Relaxed structures: PdAgF6

In PdAgF6, one F atom in 36 (site 1 of 6) was replaced by O or Cl. All runs used one cell of 48 atoms, in which the atoms and the lattice relaxed.

PdAgF6 (P-1), relaxed in r2SCAN:
{"group": "P-1", "cell": {"a": 4.984, "b": 5.021, "c": 10.11, "alpha": 77.2, "beta": 77.34, "gamma": 60.67}, "sites": [["Ag", "1a", 0, 0, 0], ["Ag", "1h", 0.5, 0.5, 0.5], ["F", "2i", 0.0147, 0.2647, 0.1332], ["F", "2i", 0.0372, 0.5169, 0.6353], ["F", "2i", 0.2393, 0.8753, 0.3643], ["F", "2i", 0.3423, 0.5496, 0.1373], ["F", "2i", 0.3577, 0.0669, 0.8651], ["F", "2i", 0.4242, 0.8252, 0.6323], ["Pd", "2i", 0.2988, 0.2147, 0.2504]]}

PdAgF6 (P-1), relaxed in PBEsol:
{"group": "P-1", "cell": {"a": 5.033, "b": 5.082, "c": 10.057, "alpha": 76.68, "beta": 77.02, "gamma": 60.89}, "sites": [["Ag", "1a", 0, 0, 0], ["Ag", "1h", 0.5, 0.5, 0.5], ["F", "2i", 0.0157, 0.2609, 0.1328], ["F", "2i", 0.042, 0.5252, 0.6341], ["F", "2i", 0.2415, 0.8749, 0.3641], ["F", "2i", 0.3294, 0.5537, 0.1365], ["F", "2i", 0.3628, 0.0572, 0.865], ["F", "2i", 0.4347, 0.8173, 0.6322], ["Pd", "2i", 0.2943, 0.216, 0.2504]]}

O substituting for F (site 1 of 6) in PdAgF6 (P-1), 1 in 36, relaxed in r2SCAN:
48
Lattice="-7.5368 4.3375 0.0033 0.1125 -8.6953 0.0744 -0.2698 -3.0764 9.7813" pbc="T T T"
Ag -4.966 0.002 0.05
F -1.798 -2.906 1.193
F -1.813 -5.811 1.34
F -6.973 0.131 1.348
F -2.018 0.237 1.328
F -6.922 2.798 1.283
F -4.45 -4.163 1.368
F -6.743 -2.784 1.352
F -4.315 -1.49 1.377
F -4.335 1.575 1.367
Pd -0.257 -2.869 2.401
Pd -2.641 -7.124 2.529
Pd -5.193 -2.825 2.489
F -1.036 -4.168 3.534
F -1.06 -1.461 3.477
F -1.051 -7.164 3.627
F -5.991 -4.139 3.592
F -3.639 -2.902 3.626
F -5.924 -1.435 3.631
F -3.507 0.28 3.609
F -6.278 1.472 3.577
F -3.409 -5.747 3.655
Ag -2.617 -1.551 4.902
Ag -5.09 -5.901 4.95
Ag -7.575 -1.524 4.954
F -1.485 -8.873 6.235
F -1.728 -6.004 6.222
F -4.051 -4.544 6.241
F -6.537 -0.23 6.231
F -6.742 -6.01 6.285
F -6.672 -3.318 6.288
F -1.702 -3.32 6.273
F -4.193 -1.61 6.308
F -4.13 -7.596 6.359
Pd -7.488 -4.612 7.401
Pd -2.497 -4.637 7.365
Pd -4.959 -0.215 7.443
F -0.845 -10.26 8.528
F -0.693 -7.593 8.497
F -3.408 -5.979 8.472
F -5.946 -4.65 8.548
F -0.945 -4.683 8.498
F -3.244 -3.321 8.506
F -5.855 -1.572 8.518
O -3.333 -8.951 8.603
F -5.71 -7.595 8.575
Ag -2.78 -7.493 9.74
Ag -0.304 -3.076 9.776

O substituting for F (site 1 of 6) in PdAgF6 (P-1), 1 in 36, relaxed in PBEsol:
48
Lattice="-7.6205 4.422 0.011 0.1398 -8.8193 0.0406 -0.2516 -3.0819 9.6979" pbc="T T T"
Ag -5.016 0.011 0.045
F -1.782 -2.978 1.173
F -1.814 -5.876 1.312
F -4.452 -4.174 1.333
F -6.77 -2.828 1.323
F -7.001 0.193 1.324
F -2 0.291 1.305
F -7.006 2.859 1.263
F -4.357 -1.495 1.359
F -4.348 1.585 1.35
Pd -0.233 -2.908 2.371
Pd -2.627 -7.214 2.479
Pd -5.218 -2.848 2.457
F -1.064 -1.51 3.43
F -0.975 -4.228 3.508
F -1.039 -7.232 3.578
F -3.418 -5.849 3.6
F -5.991 -4.189 3.552
F -3.662 -2.911 3.591
F -5.972 -1.471 3.592
F -3.485 0.284 3.584
F -6.333 1.558 3.552
Ag -5.114 -5.946 4.884
Ag -2.625 -1.551 4.851
Ag -7.638 -1.507 4.913
F -1.471 -8.993 6.157
F -6.784 -6.011 6.21
F -1.726 -6.017 6.168
F -4.077 -4.591 6.173
F -6.763 -3.308 6.208
F -1.757 -3.318 6.207
F -4.219 -1.542 6.233
F -6.571 -0.203 6.178
F -4.197 -7.636 6.266
Pd -2.521 -4.659 7.297
Pd -7.549 -4.624 7.32
Pd -5.001 -0.167 7.382
F -0.804 -10.371 8.43
F -0.685 -7.7 8.413
F -3.415 -6.015 8.396
F -0.966 -4.675 8.426
F -3.299 -3.356 8.436
F -5.869 -1.555 8.432
O -3.339 -8.991 8.473
F -5.762 -7.7 8.493
F -6.003 -4.64 8.46
Ag -2.773 -7.551 9.639
Ag -0.282 -3.077 9.695

Cl substituting for F (site 1 of 6) in PdAgF6 (P-1), 1 in 36, relaxed in r2SCAN:
48
Lattice="-7.7318 4.3271 -0.0406 0.1079 -8.6828 -0.132 -0.0995 -2.8535 9.7409" pbc="T T T"
Ag -7.599 -4.365 -0.162
Ag -2.443 -4.239 -0.022
Ag -5.177 -0.014 -0.036
F -4.534 -4.216 1.202
F -6.888 -2.867 1.167
F -4.485 -1.56 1.246
F -7.221 0.158 1.241
F -1.843 -5.809 1.269
F -1.774 -2.718 1.259
F -1.98 0.197 1.317
F -4.373 1.446 1.333
F -7.032 2.797 1.266
Pd -2.681 -7.208 2.326
Pd -5.331 -2.917 2.329
Pd -0.211 -2.835 2.416
F -6.126 -4.279 3.42
F -1.144 -7.181 3.471
F -3.467 -5.833 3.459
F -1.054 -4.141 3.505
F -3.822 -2.94 3.472
F -6.107 -1.529 3.452
F -3.54 0.082 3.542
F -6.427 1.403 3.507
F -0.926 -1.436 3.558
Ag -5.121 -5.759 4.715
Ag -0.01 -5.78 4.799
Ag -2.615 -1.44 4.823
F -1.208 -8.628 6.021
F -4.221 -7.342 5.95
F -6.724 -5.75 6.041
F -4.363 -1.386 6.014
F -1.626 -5.688 6.127
F -3.919 -4.31 6.082
F -6.64 -3.022 6.08
F -1.655 -2.914 6.147
F -6.69 0.011 6.079
Pd -7.455 -4.345 7.167
Pd -2.414 -4.296 7.238
Pd -5.112 -0.024 7.198
F -5.764 -7.394 8.208
F -0.599 -10.022 8.306
Cl -3.144 -8.885 8.329
F -0.489 -7.352 8.329
F -3.245 -5.662 8.335
F -3.243 -2.995 8.341
F -5.932 -1.373 8.329
F -5.922 -4.4 8.35
F -0.865 -4.323 8.418

Cl substituting for F (site 1 of 6) in PdAgF6 (P-1), 1 in 36, relaxed in PBEsol:
48
Lattice="-7.8 4.3527 -0.049 0.0957 -8.7573 -0.1166 -0.103 -2.8946 9.6882" pbc="T T T"
Ag -7.683 -4.401 -0.159
Ag -2.481 -4.306 -0.029
Ag -5.212 -0.023 -0.036
F -4.544 -4.241 1.194
F -6.928 -2.928 1.167
F -1.765 -2.8 1.247
F -4.542 -1.583 1.236
F -7.231 0.162 1.223
F -7.124 2.805 1.243
F -1.878 -5.873 1.279
F -1.956 0.216 1.307
F -4.376 1.431 1.316
Pd -2.703 -7.28 2.331
Pd -5.368 -2.954 2.318
Pd -0.198 -2.872 2.398
F -6.139 -4.332 3.405
F -6.165 -1.579 3.433
F -1.172 -7.229 3.485
F -3.516 -5.919 3.456
F -1.003 -4.206 3.492
F -3.854 -2.947 3.46
F -0.95 -1.485 3.526
F -3.536 0.07 3.524
F -6.481 1.445 3.487
Ag -5.179 -5.834 4.709
Ag -0.017 -5.826 4.784
Ag -2.643 -1.464 4.789
F -4.303 -7.429 5.944
F -1.258 -8.749 5.997
F -6.8 -5.793 6.025
F -6.78 -3.056 6.028
F -4.4 -1.406 5.968
F -6.739 -0.029 6.044
F -1.65 -5.718 6.11
F -3.974 -4.395 6.051
F -1.723 -2.949 6.101
Pd -7.566 -4.393 7.128
Pd -2.462 -4.335 7.203
Pd -5.157 -0.061 7.163
F -5.852 -7.531 8.202
F -0.625 -10.092 8.284
Cl -3.202 -8.987 8.289
F -0.56 -7.429 8.286
F -3.266 -5.705 8.312
F -6.026 -4.419 8.3
F -3.313 -3.03 8.294
F -5.968 -1.432 8.274
F -0.905 -4.327 8.365
